Relaxed structures: RuCoPd2Si8

In RuCoPd2Si8 at 2.5 GPa, every Pd atom was replaced by Ir or Pt. Each began in the structure of RuCoPd2Si8, and the atoms and the lattice relaxed at 2.5 GPa within its symmetry.

RuCoIr2Si8 (P2/m), at 2.5 GPa, relaxed in PBE (VASP):
{"group": "P2/m", "cell": {"a": 6.953, "b": 3.857, "c": 6.999, "beta": 110.93}, "sites": [["Co", "1g", 0.5, 0, 0.5], ["Ir", "1a", 0, 0, 0], ["Ir", "1f", 0, 0.5, 0.5], ["Ru", "1e", 0.5, 0.5, 0], ["Si", "2m", 0.1458, 0, 0.3779], ["Si", "2m", 0.3825, 0, 0.1464], ["Si", "2n", 0.1301, 0.5, 0.8718], ["Si", "2n", 0.3868, 0.5, 0.6194]]}
